Relaxed structures: MnFe3

The amount of Co in MnFe3 was varied, by putting it in place of one Mn atom in cells of 36 and 16 atoms. In each cell the atoms and the lattice relaxed.

Co substituting for Mn in MnFe3 (Cmmm), 11.1% Co, spin-polarized, relaxed in PBE (doubtful):
{"group": "Cmmm", "cell": {"a": 8.468, "b": 11.997, "c": 8.044}, "sites": [["Co", "2d", 0, 0, 0.5], ["Fe", "2a", 0, 0, 0], ["Fe", "4g", 0.167, 0.5, 0], ["Fe", "4i", 0, 0.3334, 0], ["Fe", "4l", 0, 0.5, 0.2477], ["Fe", "8n", 0, 0.1676, 0.2513], ["Fe", "8o", 0.1656, 0, 0.2503], ["Fe", "8p", 0.1667, 0.1671, 0], ["Fe", "16r", 0.1665, 0.3338, 0.2519], ["Mn", "4h", 0.1665, 0.5, 0.5], ["Mn", "4j", 0, 0.3369, 0.5], ["Mn", "8q", 0.1666, 0.1672, 0.5]]}

Co substituting for Mn in MnFe3 (Cmmm), 25% Co, spin-polarized, relaxed in PBE (doubtful):
{"group": "Fmmm", "cell": {"a": 5.666, "b": 8.009, "c": 16.116}, "sites": [["Co", "4a", 0, 0, 0], ["Fe", "8f", 0.25, 0.25, 0.25], ["Fe", "8i", 0, 0, 0.2502], ["Fe", "16m", 0, 0.2488, 0.3748], ["Fe", "16n", 0.2478, 0, 0.125], ["Mn", "4b", 0, 0, 0.5], ["Mn", "8e", 0.25, 0.25, 0]]}
